Relaxed structures: CaF2

In CaF2, every F atom was replaced by Cl or Br. Each began in the structure of CaF2, and the atoms and the lattice relaxed within its symmetry.

CaF2 (Fm-3m), relaxed in RPBE (Quantum ESPRESSO):
{"group": "Fm-3m", "cell": {"a": 5.603}, "sites": [["Ca", "4a", 0, 0, 0], ["F", "8c", 0.25, 0.25, 0.25]]}

CaCl2 (Fm-3m), relaxed in RPBE (Quantum ESPRESSO):
{"group": "Fm-3m", "cell": {"a": 6.866}, "sites": [["Ca", "4a", 0, 0, 0], ["Cl", "8c", 0.25, 0.25, 0.25]]}

CaCl2 (Fm-3m), relaxed in PBE (SIESTA):
{"group": "Fm-3m", "cell": {"a": 6.711}, "sites": [["Ca", "4a", 0, 0, 0], ["Cl", "8c", 0.25, 0.25, 0.25]]}

CaBr2 (Fm-3m), unstable to distortion according to a learned potential, relaxed in r2SCAN (VASP):
{"group": "Fm-3m", "cell": {"a": 7.135}, "sites": [["Br", "8c", 0.25, 0.25, 0.25], ["Ca", "4a", 0, 0, 0]]}

CaBr2 (Fm-3m), unstable to distortion according to a learned potential, relaxed in RPBE (Quantum ESPRESSO):
{"group": "Fm-3m", "cell": {"a": 7.304}, "sites": [["Br", "8c", 0.25, 0.25, 0.25], ["Ca", "4a", 0, 0, 0]]}

CaBr2 (Fm-3m), unstable to distortion according to a learned potential, relaxed in PBE (SIESTA):
{"group": "Fm-3m", "cell": {"a": 7.13}, "sites": [["Br", "8c", 0.25, 0.25, 0.25], ["Ca", "4a", 0, 0, 0]]}
